Li3AgO4 (Pmmm)

Li3AgO4 was built from AgO (C2/c) by replacing 75% of the Ag by Cu in an ordered pattern, then rearranging the Cu and Ag atoms into a pattern of space group Cmmm, then replacing Cu by Li.

Our DFT code relaxed the cell in r2SCAN, with our DFT code's soft PAW datasets, plane waves to 500 eV, Gaussian smearing of 0.1 eV. That geometry also served for the hybrid HSE06 (our DFT code). A copy was also relaxed with the machine-learned potential SevenNet-l3i5.

Computing times, on virtual CPUs of a shared AMD EPYC server
Method | k-points | One run
r2SCAN (our DFT code) | 13×8×7 | 66 s on 1 CPU
r2SCAN (VASP) | 13×8×7 | not given
rSCAN (VASP) | 13×8×7 | not given
OFR2 (VASP) | 13×8×7 | not given
HSE06 (our DFT code) | 11×7×6 | 84 s on 4 CPUs
HISS (our DFT code) | 11×7×6 | 81 s on 4 CPUs
SevenNet-l3i5 | n/a | under 1 s on 1 CPU
One run is the wall time to compute the 8-atom cell from scratch, at fixed geometry with those k-points, plus any analysis of its bands, orbitals and charges, which differs between methods.

The cell's proportions changed by 24% as it relaxed. A machine-learned potential finds that this structure, once disturbed, distorts and gains at least 127 meV per atom. HSE06 tends to make a metal's bands too wide and its moments too large, so a GGA is often nearer to measurement. The density of states is a broadened average over interpolated bands, and can be 20% or more from the value at the Fermi level itself.

The crystal is orthorhombic, Pmmm (No. 47), with a = 3.118 Å, b = 4.849 Å, c = 6.459 Å. Its sites are O 2m (0, 0.243, 0), 2n (0, 0.156, 1/2); Li 2q (0, 0, 0.230), 1h (1/2, 1/2, 1/2); Ag 1f (1/2, 1/2, 0).

At 0 K, PBEsol in our DFT code finds it unstable against strain.

Method | Formation energy (eV/atom) | Volume per atom (Å³) | Density of states within 0.4 eV of E_F (states/eV per atom)
r2SCAN | −0.977 | 12.21 | 0.20
HSE06 | n/a | n/a | 0.15
SevenNet-l3i5 | −0.908 | 12.65 | n/a

It has no band gap in r2SCAN, and the states at the Fermi level are mainly O p. It has none in HSE06 either.